Computed properties of HfNbS4 (P-3m1)

The starting structure is that of HfS2 (P-3m1), with 1/2 of the Hf replaced by Nb in one ordered arrangement.

Method
The DFT code relaxed the cell in PBE+D3(BJ), with the DFT code's soft PAW datasets, plane waves to 420 eV, Gaussian smearing of 0.1 eV.

Computing times, on virtual CPUs of a shared Intel Xeon (Granite Rapids) server
Method | k-points | One run
PBE+D3(BJ) | 12×12×3 | 53 s on 1 CPU
r2SCAN | 12×12×3 | 56 s on 1 CPU
One run is the wall time to compute the 6-atom cell from scratch, at fixed geometry with those k-points, plus any analysis of its bands, orbitals and charges, which differs between methods.

The density of states is a broadened average over interpolated bands, and can be 20% or more from the value at the Fermi level itself. The formation energy's elemental references include the S8 molecule.

Structure
The crystal is trigonal (P-3m1). Its primitive cell in fractional coordinates:
a, b, c = 3.47, 3.47, 11.479 Å; α, β, γ = 90°, 90°, 120°
S 0.6667 0.3333 0.3678
S 0.3333 0.6667 0.1296
S 0.6667 0.3333 0.8704
S 0.3333 0.6667 0.6322
Nb 0 0 0
Hf 0 0 0.5

Properties
Property | PBE+D3(BJ)
Formation energy (eV/atom) | −1.385
Volume per atom (Å³) | 19.95
Bulk modulus (GPa) | 44
Density of states at E_F (states/eV per atom) | 0.39
Shear modulus (GPa) | 33
Highest phonon at Γ (cm⁻¹) | 379

It has no band gap in PBE+D3(BJ), and the states at the Fermi level are mainly Nb d.

Stability
At 0 K, PBE+D3(BJ) finds no imaginary vibration at the zone centre.